Relaxed structures: In2SeS

Biaxial strain was applied to In2SeS in the (0001) plane. Positive strain is tensile. The atoms and the rest of the lattice relaxed, so that the only stress is the imposed one.

In2SeS (P-3m1), -1.5% biaxial strain in the (0001) plane, relaxed in PBE+D3(BJ) (VASP):
{"group": "P-3m1", "cell": {"a": 3.897, "c": 16.622}, "sites": [["In", "2d", "1/3", "2/3", 0.1736], ["In", "2d", "1/3", "2/3", 0.3415], ["S", "2d", "1/3", "2/3", 0.588], ["Se", "2d", "1/3", "2/3", 0.9085]]}

In2SeS (P-3m1), -3% biaxial strain in the (0001) plane, relaxed in PBE+D3(BJ) (VASP):
{"group": "P-3m1", "cell": {"a": 3.838, "c": 16.773}, "sites": [["In", "2d", "1/3", "2/3", 0.1741], ["In", "2d", "1/3", "2/3", 0.3403], ["S", "2d", "1/3", "2/3", 0.5877], ["Se", "2d", "1/3", "2/3", 0.9092]]}

In2SeS (P-3m1), -4.5% biaxial strain in the (0001) plane, relaxed in PBE+D3(BJ) (VASP):
{"group": "P-3m1", "cell": {"a": 3.778, "c": 16.919}, "sites": [["In", "2d", "1/3", "2/3", 0.1746], ["In", "2d", "1/3", "2/3", 0.3392], ["S", "2d", "1/3", "2/3", 0.5874], ["Se", "2d", "1/3", "2/3", 0.91]]}

In2SeS (P-3m1), -4.5% biaxial strain in the (0001) plane, other dimensions held, relaxed in PBE+D3(BJ) (VASP):
{"group": "P-3m1", "cell": {"a": 3.778, "c": 16.457}, "sites": [["In", "2d", "1/3", "2/3", 0.1733], ["In", "2d", "1/3", "2/3", 0.3413], ["S", "2d", "1/3", "2/3", 0.5839], ["Se", "2d", "1/3", "2/3", 0.913]]}
